Relaxed structures: Cd3SSe2

In Cd3SSe2, a fraction x of the S atoms was replaced by Te. Every composition used one cell of 12 atoms with 2 of these sites, and the atoms and the lattice relaxed.

Cd3SSe2 (Cmc21), relaxed in r2SCAN (VASP):
{"group": "Cmc2_1", "cell": {"a": 4.282, "b": 22.281, "c": 6.975}, "sites": [["Cd", "4a", 0, 0.1157, 0.9935], ["Cd", "4a", 0, 0.2262, 0.5117], ["Cd", "4a", 0, 0.444, 0.9938], ["S", "4a", 0, 0.2245, 0.88], ["Se", "4a", 0, 0.1149, 0.3745], ["Se", "4a", 0, 0.4432, 0.374]]}

Cd6TeSSe4 (Cm), relaxed in r2SCAN (VASP):
{"group": "Cm", "cell": {"a": 22.63, "b": 4.365, "c": 7.121, "beta": 90.01}, "sites": [["Cd", "2a", 0.0548, 0.5, 0], ["Cd", "2a", 0.106, 0, 0.5038], ["Cd", "2a", 0.2258, 0, 0.9745], ["Cd", "2a", 0.2836, 0.5, 0.5197], ["Cd", "2a", 0.386, 0.5, 0], ["Cd", "2a", 0.4438, 0, 0.5037], ["S", "2a", 0.2792, 0.5, 0.8772], ["Se", "2a", 0.0532, 0.5, 0.3746], ["Se", "2a", 0.1111, 0, 0.877], ["Se", "2a", 0.3911, 0.5, 0.375], ["Se", "2a", 0.4426, 0, 0.8782], ["Te", "2a", 0.2227, 0, 0.3714]]}

Cd6TeSSe4 (Cm), relaxed in PBE (VASP):
{"group": "Cm", "cell": {"a": 22.859, "b": 4.405, "c": 7.194, "beta": 90.0}, "sites": [["Cd", "2a", 0.0548, 0.5, 0.0001], ["Cd", "2a", 0.1061, 0, 0.5041], ["Cd", "2a", 0.2259, 0, 0.9759], ["Cd", "2a", 0.2834, 0.5, 0.5198], ["Cd", "2a", 0.386, 0.5, 0.9994], ["Cd", "2a", 0.4438, 0, 0.5031], ["S", "2a", 0.2793, 0.5, 0.8768], ["Se", "2a", 0.0533, 0.5, 0.3746], ["Se", "2a", 0.1113, 0, 0.8769], ["Se", "2a", 0.3907, 0.5, 0.3748], ["Se", "2a", 0.4427, 0, 0.8778], ["Te", "2a", 0.2227, 0, 0.3718]]}

Cd3TeSe2 (Cmc21), relaxed in PBE (VASP):
{"group": "Cmc2_1", "cell": {"a": 4.484, "b": 23.295, "c": 7.321}, "sites": [["Cd", "4a", 0, 0.1047, 0.4911], ["Cd", "4a", 0, 0.2159, 0.0165], ["Cd", "4a", 0, 0.4455, 0.4922], ["Se", "4a", 0, 0.1056, 0.1221], ["Se", "4a", 0, 0.4462, 0.1212], ["Te", "4a", 0, 0.2192, 0.6293]]}
